Relaxed structures: ZrTi2Zn2Sn2

Biaxial strain was applied to ZrTi2Zn2Sn2 in the (010) plane. Positive strain is tensile. Indices refer to the conventional cell of the ordered crystal (Fmmm). On the tetragonal axes of the simpler crystal in which Zn and Sn aren't told apart, (010) is of the type {110}. The atoms and the rest of the lattice relaxed, so that the only stress is the imposed one.

ZrTi2Zn2Sn2 (Fmmm), -1% biaxial strain in the (010) plane, relaxed in PBE (VASP):
{"group": "Fmmm", "cell": {"a": 5.541, "b": 9.628, "c": 9.682}, "sites": [["Sn", "8h", 0, 0.1797, 0.5], ["Ti", "8f", 0.25, 0.25, 0.25], ["Zn", "8i", 0, 0, 0.2834], ["Zr", "4a", 0, 0, 0]]}

ZrTi2Zn2Sn2 (Fmmm), -2% biaxial strain in the (010) plane, relaxed in PBE (VASP):
{"group": "Fmmm", "cell": {"a": 5.485, "b": 9.584, "c": 9.673}, "sites": [["Sn", "8i", 0, 0, 0.3205], ["Ti", "8f", 0.25, 0.25, 0.25], ["Zn", "8h", 0, 0.2159, 0.5], ["Zr", "4a", 0, 0, 0]]}

ZrTi2Zn2Sn2 (Fmmm), -3% biaxial strain in the (010) plane, relaxed in PBE (VASP):
{"group": "Fmmm", "cell": {"a": 5.429, "b": 9.486, "c": 9.722}, "sites": [["Sn", "8i", 0, 0, 0.3207], ["Ti", "8f", 0.25, 0.25, 0.25], ["Zn", "8h", 0, 0.2153, 0.5], ["Zr", "4a", 0, 0, 0]]}

ZrTi2Zn2Sn2 (Fmmm), -3% biaxial strain in the (010) plane, other dimensions held, relaxed in PBE (VASP):
{"group": "Fmmm", "cell": {"a": 5.429, "b": 9.486, "c": 9.584}, "sites": [["Sn", "8i", 0, 0, 0.3207], ["Ti", "8f", 0.25, 0.25, 0.25], ["Zn", "8h", 0, 0.2157, 0.5], ["Zr", "4a", 0, 0, 0]]}
